Relaxed structures: WMoS2Se2

In strained WMoS2Se2, one S atom in 8 (next to 3 Mo) was replaced by P or Cl. All runs used one cell of 24 atoms, in which the atoms and the lattice normal to the strained plane relaxed.

WMoS2Se2 (P3m1), under -1.5% of biaxial strain in the (0001) plane, relaxed in PBE+D3(BJ):
{"group": "P3m1", "cell": {"a": 3.165, "c": 12.476}, "sites": [["Mo", "1c", "2/3", "1/3", 0.7551], ["S", "1a", 0, 0, 0.879], ["S", "1c", "2/3", "1/3", 0.3795], ["Se", "1a", 0, 0, 0.6166], ["Se", "1c", "2/3", "1/3", 0.1152], ["W", "1a", 0, 0, 0.2546]]}

P substituting for S (next to 3 Mo) in WMoS2Se2 (P3m1), under -1.5% of biaxial strain in the (0001) plane, 1 in 8, relaxed in PBE+D3(BJ):
{"group": "P3m1", "cell": {"a": 6.331, "c": 12.284}, "sites": [["Mo", "1b", "1/3", "2/3", 0.2408], ["Mo", "3d", 0.3335, 0.1667, 0.241], ["P", "1a", 0, 0, 0.1152], ["S", "1b", "1/3", "2/3", 0.6222], ["S", "3d", 0.3338, 0.1669, 0.6217], ["S", "3d", 0.5003, 0.0006, 0.1167], ["Se", "1a", 0, 0, 0.3813], ["Se", "1b", "1/3", "2/3", 0.8898], ["Se", "3d", 0.0021, 0.5011, 0.3823], ["Se", "3d", 0.3314, 0.1657, 0.8903], ["W", "1a", 0, 0, 0.7482], ["W", "3d", 0.5002, 0.0004, 0.7489]]}

Cl substituting for S (next to 3 Mo) in WMoS2Se2 (P3m1), under -1.5% of biaxial strain in the (0001) plane, 1 in 8, spin-polarized, relaxed in PBE+D3(BJ):
{"group": "P3m1", "cell": {"a": 6.331, "c": 12.507}, "sites": [["Cl", "1a", 0, 0, 0.1137], ["Mo", "1b", "1/3", "2/3", 0.2466], ["Mo", "3d", 0.3371, 0.1686, 0.2462], ["S", "1b", "1/3", "2/3", 0.6198], ["S", "3d", 0.0009, 0.5004, 0.1222], ["S", "3d", 0.3333, 0.1666, 0.6199], ["Se", "1a", 0, 0, 0.384], ["Se", "1b", "1/3", "2/3", 0.8841], ["Se", "3d", 0.3337, 0.1669, 0.8838], ["Se", "3d", 0.5011, 0.0021, 0.3856], ["W", "1a", 0, 0, 0.7447], ["W", "3d", 0.0003, 0.5001, 0.7446]]}
